Relaxed structures: MnGeN2

In MnGeN2, every Mn atom was replaced by Mg, Cd or Sn. Each began in the structure of MnGeN2, and the atoms and the lattice relaxed within its symmetry.

MgGeN2 (R-3m), unstable to distortion according to a learned potential, relaxed in r2SCAN (VASP):
{"group": "R-3m", "cell": {"a": 3.412, "c": 16.48}, "sites": [["Ge", "3b", 0, 0, 0.5], ["Mg", "3a", 0, 0, 0], ["N", "6c", 0, 0, 0.3979]]}

MgGeN2 (R-3m), unstable to distortion according to a learned potential, relaxed in PBEsol (VASP):
{"group": "R-3m", "cell": {"a": 3.399, "c": 16.45}, "sites": [["Ge", "3b", 0, 0, 0.5], ["Mg", "3a", 0, 0, 0], ["N", "6c", 0, 0, 0.3975]]}

CdGeN2 (R-3m), unstable to distortion according to a learned potential, relaxed in r2SCAN (VASP):
{"group": "R-3m", "cell": {"a": 3.66, "c": 16.971}, "sites": [["Cd", "3a", 0, 0, 0], ["Ge", "3b", 0, 0, 0.5], ["N", "6c", 0, 0, 0.4003]]}

CdGeN2 (R-3m), unstable to distortion according to a learned potential, relaxed in PBEsol (VASP):
{"group": "R-3m", "cell": {"a": 3.623, "c": 16.881}, "sites": [["Cd", "3a", 0, 0, 0], ["Ge", "3b", 0, 0, 0.5], ["N", "6c", 0, 0, 0.3994]]}

SnGeN2 (R-3m), unstable to distortion according to a learned potential, relaxed in r2SCAN (VASP):
{"group": "R-3m", "cell": {"a": 3.23, "c": 18.03}, "sites": [["Ge", "3b", 0, 0, 0.5], ["N", "6c", 0, 0, 0.3948], ["Sn", "3a", 0, 0, 0]]}

SnGeN2 (R-3m), unstable to distortion according to a learned potential, relaxed in PBEsol (VASP):
{"group": "R-3m", "cell": {"a": 3.229, "c": 18.036}, "sites": [["Ge", "3b", 0, 0, 0.5], ["N", "6c", 0, 0, 0.3949], ["Sn", "3a", 0, 0, 0]]}

MgGeN2 (R-3m), held on the lattice of MnGeN2, relaxed in r2SCAN (VASP):
{"group": "R-3m", "cell": {"a": 2.911, "c": 17.523}, "sites": [["Ge", "3b", 0, 0, 0.5], ["Mg", "3a", 0, 0, 0], ["N", "6c", 0, 0, 0.4034]]}

MgGeN2 (R-3m), held on the lattice of MnGeN2, relaxed in PBEsol (VASP):
{"group": "R-3m", "cell": {"a": 2.852, "c": 17.684}, "sites": [["Ge", "3b", 0, 0, 0.5], ["Mg", "3a", 0, 0, 0], ["N", "6c", 0, 0, 0.4033]]}
